Relaxed structures: HfZr2TiO8

One point defect at a time was put into HfZr2TiO8: Zr vacancy (4-fold site); Cu interstitial. The perfect cell has 24 atoms. Its lattice was held, and the atoms relaxed.

A neutral Zr vacancy (4-fold site) in HfZr2TiO8 (I-4), 24-atom cell, relaxed in PBEsol (VASP):
23
Lattice="3.5429 -5.1798 0 3.5429 5.1798 0 0 0 7.0859" pbc="T T T"
O 4.712 1.727 0.056
O 1.971 1.26 0.325
O 5.801 -0.578 0.548
O 3.596 -1.902 1.151
O 6.514 0.431 1.355
Hf 1.771 2.576 1.771
Zr 5.314 2.566 1.771
O 4.115 0.431 2.188
O 3.489 3.278 2.392
O 4.828 -0.578 2.995
O 1.572 1.26 3.218
O 2.374 -3.452 3.486
O 1.81 -1.107 3.564
Zr 7.033 -0.017 3.654
Ti 3.196 0.083 3.869
O 3.696 1.274 5.082
Hf 1.771 -2.496 5.314
O 3.515 -1.2 5.325
O 3.571 3.98 5.304
O 3.39 -3.905 5.547
Ti 0.347 0.083 6.76
Zr 3.596 -0.017 6.975
O 1.732 -1.107 7.064

A neutral Cu interstitial in HfZr2TiO8 (I-4), 24-atom cell, spin-polarized, relaxed in PBEsol (VASP):
25
Lattice="3.5429 -5.1798 0 3.5429 5.1798 0 0 0 7.0859" pbc="T T T"
O 5.468 -0.933 0.122
Ti 0.075 0.005 0.127
Zr 3.48 0.015 0.093
O 1.948 1.566 0.104
O 3.456 -4.066 1.632
O 3.498 -1.487 1.636
Hf 5.314 -2.438 1.771
Zr 5.314 2.536 1.771
O 3.63 1.114 1.911
O 3.588 3.692 1.907
O 5.161 -0.933 3.421
Zr 0.063 0.015 3.45
Ti 3.468 0.005 3.416
O 1.595 1.566 3.439
O 1.903 -1.015 3.634
O 5.581 1.628 3.618
O 3.464 3.467 4.993
O 3.406 0.824 5.175
Hf 1.771 -2.442 5.314
Cu 5.314 -0.062 5.314
Zr 1.771 2.364 5.314
O 3.679 -4.355 5.454
O 3.622 -1.713 5.636
O 1.64 -1.015 6.995
O 5.048 1.628 7.011
